Relaxed structures: Sc2AlN3

In Sc2AlN3, every Sc atom was replaced by Y or In. Each began in the structure of Sc2AlN3, and the atoms and the lattice relaxed within its symmetry.

Sc2AlN3 (C2/m), relaxed in r2SCAN (our DFT code):
{"group": "C2/m", "cell": {"a": 9.768, "b": 4.393, "c": 6.178, "beta": 108.52}, "sites": [["Al", "4i", 0.1723, 0.5, 0.8396], ["N", "2b", 0, 0.5, 0], ["N", "2d", 0, 0.5, 0.5], ["N", "4i", 0.1718, 0, 0.3283], ["N", "4i", 0.1731, 0, 0.8467], ["Sc", "2a", 0, 0, 0], ["Sc", "2c", 0, 0, 0.5], ["Sc", "4i", 0.1656, 0.5, 0.3299]]}

Sc2AlN3 (C2/m), relaxed in PBE (our DFT code):
{"group": "C2/m", "cell": {"a": 9.819, "b": 4.412, "c": 6.207, "beta": 108.59}, "sites": [["Al", "4i", 0.172, 0.5, 0.8393], ["N", "2b", 0, 0.5, 0], ["N", "2d", 0, 0.5, 0.5], ["N", "4i", 0.1712, 0, 0.3289], ["N", "4i", 0.173, 0, 0.8464], ["Sc", "2a", 0, 0, 0], ["Sc", "2c", 0, 0, 0.5], ["Sc", "4i", 0.1655, 0.5, 0.33]]}

Sc2AlN3 (C2/m), relaxed in WC (SIESTA):
{"group": "C2/m", "cell": {"a": 9.757, "b": 4.381, "c": 6.167, "beta": 108.59}, "sites": [["Al", "4i", 0.1702, 0.5, 0.8378], ["N", "2b", 0, 0.5, 0], ["N", "2d", 0, 0.5, 0.5], ["N", "4i", 0.1708, 0, 0.3296], ["N", "4i", 0.1723, 0, 0.8452], ["Sc", "2a", 0, 0, 0], ["Sc", "2c", 0, 0, 0.5], ["Sc", "4i", 0.1661, 0.5, 0.3303]]}

Y2AlN3 (C2/m), unstable to distortion according to a learned potential, relaxed in r2SCAN (our DFT code):
{"group": "C2/m", "cell": {"a": 10.471, "b": 4.735, "c": 6.621, "beta": 108.0}, "sites": [["Al", "4i", 0.1886, 0.5, 0.8513], ["N", "2b", 0, 0.5, 0], ["N", "2d", 0, 0.5, 0.5], ["N", "4i", 0.1767, 0, 0.3221], ["N", "4i", 0.1789, 0, 0.8574], ["Y", "2a", 0, 0, 0], ["Y", "2c", 0, 0, 0.5], ["Y", "4i", 0.1627, 0.5, 0.3263]]}

Y2AlN3 (C2/m), unstable to distortion according to a learned potential, relaxed in PBE (our DFT code):
{"group": "C2/m", "cell": {"a": 10.512, "b": 4.755, "c": 6.647, "beta": 108.07}, "sites": [["Al", "4i", 0.1878, 0.5, 0.8505], ["N", "2b", 0, 0.5, 0], ["N", "2d", 0, 0.5, 0.5], ["N", "4i", 0.1755, 0, 0.3232], ["N", "4i", 0.1786, 0, 0.8567], ["Y", "2a", 0, 0, 0], ["Y", "2c", 0, 0, 0.5], ["Y", "4i", 0.1628, 0.5, 0.3264]]}

Y2AlN3 (C2/m), unstable to distortion according to a learned potential, relaxed in WC (SIESTA):
{"group": "C2/m", "cell": {"a": 10.431, "b": 4.721, "c": 6.6, "beta": 108.23}, "sites": [["Al", "4i", 0.1832, 0.5, 0.8476], ["N", "2b", 0, 0.5, 0], ["N", "2d", 0, 0.5, 0.5], ["N", "4i", 0.175, 0, 0.3248], ["N", "4i", 0.1776, 0, 0.8552], ["Y", "2a", 0, 0, 0], ["Y", "2c", 0, 0, 0.5], ["Y", "4i", 0.1638, 0.5, 0.3272]]}

In2AlN3 (C2/m), unstable to distortion according to a learned potential, relaxed in r2SCAN (our DFT code):
{"group": "C2/m", "cell": {"a": 10.039, "b": 4.491, "c": 6.362, "beta": 108.21}, "sites": [["Al", "4i", 0.176, 0.5, 0.8465], ["In", "2a", 0, 0, 0], ["In", "2c", 0, 0, 0.5], ["In", "4i", 0.1662, 0.5, 0.331], ["N", "2b", 0, 0.5, 0], ["N", "2d", 0, 0.5, 0.5], ["N", "4i", 0.1749, 0, 0.8516], ["N", "4i", 0.1804, 0, 0.3221]]}

In2AlN3 (C2/m), unstable to distortion according to a learned potential, relaxed in PBE (our DFT code):
{"group": "C2/m", "cell": {"a": 10.141, "b": 4.533, "c": 6.426, "beta": 108.24}, "sites": [["Al", "4i", 0.176, 0.5, 0.8467], ["In", "2a", 0, 0, 0], ["In", "2c", 0, 0, 0.5], ["In", "4i", 0.1663, 0.5, 0.331], ["N", "2b", 0, 0.5, 0], ["N", "2d", 0, 0.5, 0.5], ["N", "4i", 0.175, 0, 0.8521], ["N", "4i", 0.1814, 0, 0.3214]]}

In2AlN3 (C2/m), unstable to distortion according to a learned potential, relaxed in WC (SIESTA):
{"group": "C2/m", "cell": {"a": 10.095, "b": 4.519, "c": 6.396, "beta": 108.34}, "sites": [["Al", "4i", 0.1727, 0.5, 0.8445], ["In", "2a", 0, 0, 0], ["In", "2c", 0, 0, 0.5], ["In", "4i", 0.1672, 0.5, 0.3313], ["N", "2b", 0, 0.5, 0], ["N", "2d", 0, 0.5, 0.5], ["N", "4i", 0.1741, 0, 0.851], ["N", "4i", 0.1811, 0, 0.3216]]}

Y2AlN3 (C2/m), held on the lattice of Sc2AlN3, relaxed in r2SCAN (our DFT code):
{"group": "C2/m", "cell": {"a": 9.768, "b": 4.393, "c": 6.178, "beta": 108.52}, "sites": [["Al", "4i", 0.1742, 0.5, 0.843], ["N", "2b", 0, 0.5, 0], ["N", "2d", 0, 0.5, 0.5], ["N", "4i", 0.1769, 0, 0.8556], ["N", "4i", 0.1819, 0, 0.3211], ["Y", "2a", 0, 0, 0], ["Y", "2c", 0, 0, 0.5], ["Y", "4i", 0.1667, 0.5, 0.3286]]}

Y2AlN3 (C2/m), held on the lattice of Sc2AlN3, relaxed in PBE (our DFT code):
{"group": "C2/m", "cell": {"a": 9.819, "b": 4.412, "c": 6.207, "beta": 108.59}, "sites": [["Al", "4i", 0.1737, 0.5, 0.842], ["N", "2b", 0, 0.5, 0], ["N", "2d", 0, 0.5, 0.5], ["N", "4i", 0.1768, 0, 0.8554], ["N", "4i", 0.1806, 0, 0.3222], ["Y", "2a", 0, 0, 0], ["Y", "2c", 0, 0, 0.5], ["Y", "4i", 0.1667, 0.5, 0.3284]]}

Y2AlN3 (C2/m), held on the lattice of Sc2AlN3, relaxed in WC (SIESTA):
{"group": "C2/m", "cell": {"a": 9.757, "b": 4.381, "c": 6.167, "beta": 108.58}, "sites": [["Al", "4i", 0.1718, 0.5, 0.8405], ["N", "2b", 0, 0.5, 0], ["N", "2d", 0, 0.5, 0.5], ["N", "4i", 0.1764, 0, 0.8548], ["N", "4i", 0.1801, 0, 0.3227], ["Y", "2a", 0, 0, 0], ["Y", "2c", 0, 0, 0.5], ["Y", "4i", 0.1671, 0.5, 0.3287]]}
